Relaxed structures: SrCa4Au2

The outermost plane of Ca on both faces of a (001) film of SrCa4Au2 was replaced by Mg, Y or Ba. The film has 14 atoms in its cell. They relaxed, at the in-plane lattice that an earlier step gave it.

A (001) film of SrCa4Au2, about 8 Å thick (on the ordered crystal's own axes), relaxed in PBEsol:
14
Lattice="8.1647 0 0 0 6.627 0 0 0 20.8365" pbc="T T F"
Ca 1.771 1.657 6.756
Sr 5.958 1.657 7.629
Ca 0.186 4.97 8.374
Au 5.448 4.97 8.838
Au 0.482 1.657 9.328
Ca 3.097 0 9.827
Ca 3.097 3.314 9.827
Ca 6.614 0 11.01
Ca 6.614 3.313 11.01
Au 1.064 4.97 11.509
Au 4.263 1.657 11.999
Ca 1.36 1.657 12.462
Sr 3.753 4.97 13.207
Ca 7.94 4.97 14.08

A (001) film of SrCa4Au2, about 8 Å thick (on the ordered crystal's own axes), with Mg for the outermost Ca, relaxed in PBEsol:
14
Lattice="8.1647 0 0 0 6.627 0 0 0 20.324" pbc="T T F"
Mg 1.739 1.657 6.893
Sr 5.972 1.657 7.351
Ca 0.229 4.97 8.086
Au 5.487 4.97 8.571
Au 0.434 1.657 9.188
Ca 3.12 0.005 9.561
Ca 3.12 3.309 9.561
Ca 6.591 3.318 10.763
Ca 6.591 6.622 10.763
Au 1.112 4.97 11.136
Au 4.224 1.657 11.753
Ca 1.318 1.657 12.238
Sr 3.739 4.97 12.973
Mg 7.972 4.97 13.431

A (001) film of SrCa4Au2, about 8 Å thick (on the ordered crystal's own axes), with Y for the outermost Ca, relaxed in PBEsol:
14
Lattice="8.1647 0 0 0 6.627 0 0 0 20.324" pbc="T T F"
Y 1.749 1.657 6.703
Sr 5.937 1.657 7.341
Ca 0.204 4.97 8.095
Au 5.443 4.97 8.54
Au 0.482 1.657 9.127
Ca 3.12 0.005 9.574
Ca 3.12 3.309 9.574
Ca 6.591 3.318 10.75
Ca 6.591 6.622 10.75
Au 1.064 4.97 11.197
Au 4.268 1.657 11.784
Ca 1.342 1.657 12.229
Sr 3.774 4.97 12.983
Y 7.962 4.97 13.621

A (001) film of SrCa4Au2, about 8 Å thick (on the ordered crystal's own axes), with Ba for the outermost Ca, relaxed in PBEsol:
14
Lattice="8.1647 0 0 0 6.627 0 0 0 20.324" pbc="T T F"
Ba 1.818 1.657 6.126
Sr 5.97 1.657 7.411
Ca 0.168 4.97 8.147
Au 5.434 4.97 8.585
Au 0.509 1.657 9.032
Ca 3.09 3.316 9.558
Ca 3.09 6.625 9.558
Ca 6.621 0.002 10.766
Ca 6.621 3.311 10.766
Au 1.038 4.97 11.292
Au 4.276 1.657 11.739
Ca 1.378 1.657 12.177
Sr 3.741 4.97 12.913
Ba 7.893 4.97 14.198
